Relaxed structures: MgSc2HfN4

One point defect at a time was put into MgSc2HfN4: Mg vacancy; Sc vacancy (site 2 of 2); Hf vacancy. The perfect cell has 32 atoms. Its lattice was held, and the atoms relaxed.

A neutral Mg vacancy in MgSc2HfN4 (P2/m), 32-atom cell, relaxed in r2SCAN (VASP):
{"group": "C2/m", "cell": {"a": 12.698, "b": 6.363, "c": 8.911, "beta": 90.17}, "sites": [["Hf", "8j", 0.1234, 0.2472, 0.2466], ["Mg", "2b", 0, 0.5, 0], ["Mg", "4i", 0.2499, 0.5, 0.4997], ["N", "4i", 0.0029, 0.5, 0.2491], ["N", "4i", 0.0041, 0, 0.2585], ["N", "4i", 0.2449, 0, 0.2488], ["N", "4i", 0.2493, 0.5, 0.2499], ["N", "8j", 0.1231, 0.2522, 0.4965], ["N", "8j", 0.1327, 0.2638, 0.0039], ["Sc", "2c", 0, 0, 0.5], ["Sc", "2d", 0, 0.5, 0.5], ["Sc", "4i", 0.2446, 0, 0.9991], ["Sc", "8j", 0.1241, 0.2475, 0.7535]]}

A neutral Mg vacancy in MgSc2HfN4 (P2/m), 32-atom cell, relaxed in PBEsol (VASP):
{"group": "C2/m", "cell": {"a": 12.622, "b": 6.326, "c": 8.874, "beta": 90.16}, "sites": [["Hf", "8j", 0.1234, 0.2474, 0.2466], ["Mg", "2b", 0, 0.5, 0], ["Mg", "4i", 0.2499, 0.5, 0.4997], ["N", "4i", 0.0025, 0.5, 0.2496], ["N", "4i", 0.0036, 0, 0.2584], ["N", "4i", 0.2456, 0, 0.2483], ["N", "4i", 0.2496, 0.5, 0.2493], ["N", "8j", 0.1227, 0.2521, 0.4968], ["N", "8j", 0.1328, 0.263, 0.0034], ["Sc", "2c", 0, 0, 0.5], ["Sc", "2d", 0, 0.5, 0.5], ["Sc", "4i", 0.2448, 0, 0.9992], ["Sc", "8j", 0.1242, 0.2476, 0.7535]]}

A neutral Sc vacancy (site 2 of 2) in MgSc2HfN4 (P2/m), 32-atom cell, relaxed in r2SCAN (VASP):
{"group": "C2/m", "cell": {"a": 12.698, "b": 6.363, "c": 8.911, "beta": 90.17}, "sites": [["Hf", "8j", 0.1225, 0.2452, 0.7549], ["Mg", "2c", 0, 0, 0.5], ["Mg", "2d", 0, 0.5, 0.5], ["Mg", "4i", 0.2421, 0, 0.001], ["N", "4i", 0.0029, 0.5, 0.7524], ["N", "4i", 0.0042, 0, 0.7417], ["N", "4i", 0.2444, 0, 0.7499], ["N", "4i", 0.2499, 0.5, 0.7489], ["N", "8j", 0.1277, 0.2523, 0.5035], ["N", "8j", 0.1295, 0.2666, 0.9962], ["Sc", "2b", 0, 0.5, 0], ["Sc", "4i", 0.2493, 0.5, 0.5004], ["Sc", "8j", 0.1239, 0.2451, 0.2437]]}

A neutral Sc vacancy (site 2 of 2) in MgSc2HfN4 (P2/m), 32-atom cell, relaxed in PBEsol (VASP):
{"group": "C2/m", "cell": {"a": 12.622, "b": 6.326, "c": 8.874, "beta": 90.16}, "sites": [["Hf", "8j", 0.1225, 0.2455, 0.7549], ["Mg", "2c", 0, 0, 0.5], ["Mg", "2d", 0, 0.5, 0.5], ["Mg", "4i", 0.242, 0, 0.0009], ["N", "4i", 0.0024, 0.5, 0.7527], ["N", "4i", 0.0037, 0, 0.7427], ["N", "4i", 0.245, 0, 0.7492], ["N", "4i", 0.2498, 0, 0.2517], ["N", "8j", 0.1281, 0.2524, 0.5032], ["N", "8j", 0.1289, 0.2668, 0.9967], ["Sc", "2b", 0, 0.5, 0], ["Sc", "4i", 0.2493, 0.5, 0.5003], ["Sc", "8j", 0.124, 0.2455, 0.2439]]}

A neutral Hf vacancy in MgSc2HfN4 (P2/m), 32-atom cell, relaxed in r2SCAN (VASP):
{"group": "C2/m", "cell": {"a": 12.698, "b": 6.363, "c": 8.911, "beta": 90.17}, "sites": [["Hf", "2b", 0, 0.5, 0], ["Hf", "4i", 0.2495, 0.5, 0.5003], ["Mg", "8j", 0.123, 0.2471, 0.244], ["N", "4i", 0.0012, 0, 0.7329], ["N", "4i", 0.0015, 0.5, 0.7536], ["N", "4i", 0.2443, 0, 0.7464], ["N", "4i", 0.25, 0, 0.2561], ["N", "8j", 0.1287, 0.2533, 0.5011], ["N", "8j", 0.1301, 0.2721, 0.9985], ["Sc", "2c", 0, 0, 0.5], ["Sc", "2d", 0, 0.5, 0.5], ["Sc", "4i", 0.2396, 0, 0.0031], ["Sc", "8j", 0.1224, 0.247, 0.7557]]}

A neutral Hf vacancy in MgSc2HfN4 (P2/m), 32-atom cell, relaxed in PBEsol (VASP):
{"group": "C2/m", "cell": {"a": 12.622, "b": 6.326, "c": 8.874, "beta": 90.16}, "sites": [["Hf", "2b", 0, 0.5, 0], ["Hf", "4i", 0.2493, 0.5, 0.5002], ["Mg", "8j", 0.1229, 0.2471, 0.244], ["N", "4i", 0.0019, 0.5, 0.7532], ["N", "4i", 0.002, 0, 0.7329], ["N", "4i", 0.2441, 0, 0.7469], ["N", "4i", 0.2496, 0.5, 0.7442], ["N", "8j", 0.1282, 0.2532, 0.5016], ["N", "8j", 0.1304, 0.2718, 0.9976], ["Sc", "2c", 0, 0, 0.5], ["Sc", "2d", 0, 0.5, 0.5], ["Sc", "4i", 0.24, 0, 0.003], ["Sc", "8j", 0.1224, 0.2469, 0.7553]]}
